Monoclinic LiNiO2 from first principles

This crystal was built from AgNiO2 (C2/c) by replacing Ag by Li.

How was it computed?
We optimised the atoms and lattice with plane-wave r2SCAN in VASP, keeping the symmetry. For comparison we relaxed it with PBEsol (VASP) and the machine-learned potential CHGNet 0.3.0.

Computing times, on virtual CPUs of a shared Intel Xeon server
Method | k-points | One run
r2SCAN (VASP) | 14×8×14 | not given
PBEsol (VASP) | 14×8×14 | not given
MS-PBEl (VASP) | 14×8×14 | not given
CHGNet 0.3.0 | n/a | under 1 s on 1 CPU
PBEsol+DMFT (w2dynamics) | 12×8×12 | 9.5 min on 8 CPUs
One run is the wall time to compute the 8-atom cell from scratch, at fixed geometry with those k-points, plus any analysis of its bands, orbitals and charges, which differs between methods. DMFT's k-points and times are for primitive cells, which can have fewer atoms, and one run covers its bands and all the iterations of its loop.

The cell's proportions changed by 58% as it relaxed. A machine-learned potential finds that this structure, once disturbed, distorts and gains at least 69 meV per atom. Bulk LiNiO2 was computed with parallel spins. At its relaxed geometry under PBEsol, one antiparallel start ends within 15 meV per magnetic atom, so the true order is left open.

What does the calculation predict?
Property | Method and value
Band gap (eV) | r2SCAN gives 0.18, PBEsol gives 0.00
Formation energy (eV/atom) | r2SCAN gives −1.513, PBEsol gives −1.292
Spin moment per atom (μB) | r2SCAN gives 0.25, PBEsol gives 0.25
Volume per atom (Å³) | r2SCAN gives 8.93, PBEsol gives 8.90, CHGNet 0.3.0 gives 9.19

The r2SCAN gap is so narrow that the bands may be crossed or inverted. Dynamical mean-field theory (PBEsol+DMFT in w2dynamics; U = 8.9 eV and J = 0.93 eV on Ni d; a static U of 8 eV on O p) describes the paramagnet at 600 K. Such results depend on U and J, and a gap is typically 0.6 eV off. The paramagnet is an insulator, whose states are 57% Ni d just below the gap and 49% just above. It has a gap of about 0.3 eV and unscreened d moments of up to 1.0 μB.

What has been measured?
A sample of this composition has been made, with a cell that fits R-3m (Toma et al., 2020).

What is known of its stability?
At 0 K, CHGNet 0.3.0 finds it unstable, with imaginary vibration at the zone centre (down to 109i cm⁻¹).

Where are the atoms?
data_LiNiO2
_symmetry_space_group_name_H-M 'C2/c'
_symmetry_Int_Tables_number 15
_cell_length_a 10.044
_cell_length_b 2.935
_cell_length_c 4.898
_cell_angle_alpha 90
_cell_angle_beta 98.41
_cell_angle_gamma 90
loop_
_atom_site_label
_atom_site_fract_x
_atom_site_fract_y
_atom_site_fract_z
O1 0.3547 0.3061 0.2083
Ni1 0.25 0.75 0
Li1 0 0 0